Relaxed structures: Nb3Ir

In Nb3Ir, one Ir atom in 8 was replaced by Pb or Bi. All runs used one cell of 32 atoms, in which the atoms and the lattice relaxed.

Nb3Ir (Pm-3n), relaxed in vdW-DF3-opt2 (Quantum ESPRESSO):
{"group": "Pm-3n", "cell": {"a": 5.136}, "sites": [["Ir", "2a", 0, 0, 0], ["Nb", "6d", 0, 0.25, 0.5]]}

Pb substituting for Ir in Nb3Ir (Pm-3n), 1 in 8, relaxed in r2SCAN (our DFT code):
{"group": "Im-3", "cell": {"a": 10.347}, "sites": [["Ir", "6b", 0, 0, 0.5], ["Ir", "8c", 0.25, 0.25, 0.25], ["Nb", "24g", 0, 0.1283, 0.2557], ["Nb", "24g", 0, 0.376, 0.2508], ["Pb", "2a", 0, 0, 0]]}

Pb substituting for Ir in Nb3Ir (Pm-3n), 1 in 8, relaxed in PBEsol (our DFT code):
{"group": "Im-3", "cell": {"a": 10.27}, "sites": [["Ir", "6b", 0, 0, 0.5], ["Ir", "8c", 0.25, 0.25, 0.25], ["Nb", "24g", 0, 0.1282, 0.2562], ["Nb", "24g", 0, 0.3757, 0.2507], ["Pb", "2a", 0, 0, 0]]}

Pb substituting for Ir in Nb3Ir (Pm-3n), 1 in 8, relaxed in vdW-DF3-opt2 (Quantum ESPRESSO):
{"group": "Im-3", "cell": {"a": 10.319}, "sites": [["Ir", "6b", 0, 0, 0.5], ["Ir", "8c", 0.25, 0.25, 0.25], ["Nb", "24g", 0, 0.1282, 0.256], ["Nb", "24g", 0, 0.3757, 0.2508], ["Pb", "2a", 0, 0, 0]]}

Pb substituting for Ir in Nb3Ir (Pm-3n), 1 in 8, relaxed in r2SCAN+SOC (our DFT code):
{"group": "Im-3", "cell": {"a": 10.346}, "sites": [["Ir", "6b", 0, 0, 0.5], ["Ir", "8c", 0.25, 0.25, 0.25], ["Nb", "24g", 0, 0.1282, 0.2558], ["Nb", "24g", 0, 0.3759, 0.2508], ["Pb", "2a", 0, 0, 0]]}

Bi substituting for Ir in Nb3Ir (Pm-3n), 1 in 8, relaxed in r2SCAN (our DFT code):
{"group": "Im-3", "cell": {"a": 10.349}, "sites": [["Bi", "2a", 0, 0, 0], ["Ir", "6b", 0, 0, 0.5], ["Ir", "8c", 0.25, 0.25, 0.25], ["Nb", "24g", 0, 0.1289, 0.2552], ["Nb", "24g", 0, 0.3764, 0.2511]]}

Bi substituting for Ir in Nb3Ir (Pm-3n), 1 in 8, relaxed in PBEsol (our DFT code):
{"group": "Im-3", "cell": {"a": 10.273}, "sites": [["Bi", "2a", 0, 0, 0], ["Ir", "6b", 0, 0, 0.5], ["Ir", "8c", 0.25, 0.25, 0.25], ["Nb", "24g", 0, 0.1287, 0.2558], ["Nb", "24g", 0, 0.3761, 0.2509]]}

Bi substituting for Ir in Nb3Ir (Pm-3n), 1 in 8, relaxed in vdW-DF3-opt2 (Quantum ESPRESSO):
{"group": "Im-3", "cell": {"a": 10.323}, "sites": [["Bi", "2a", 0, 0, 0], ["Ir", "6b", 0, 0, 0.5], ["Ir", "8c", 0.25, 0.25, 0.25], ["Nb", "24g", 0, 0.1287, 0.256], ["Nb", "24g", 0, 0.3761, 0.251]]}

Bi substituting for Ir in Nb3Ir (Pm-3n), 1 in 8, relaxed in r2SCAN+SOC (our DFT code):
{"group": "Im-3", "cell": {"a": 10.349}, "sites": [["Bi", "2a", 0, 0, 0], ["Ir", "6b", 0, 0, 0.5], ["Ir", "8c", 0.25, 0.25, 0.25], ["Nb", "24g", 0, 0.1288, 0.2553], ["Nb", "24g", 0, 0.3763, 0.251]]}
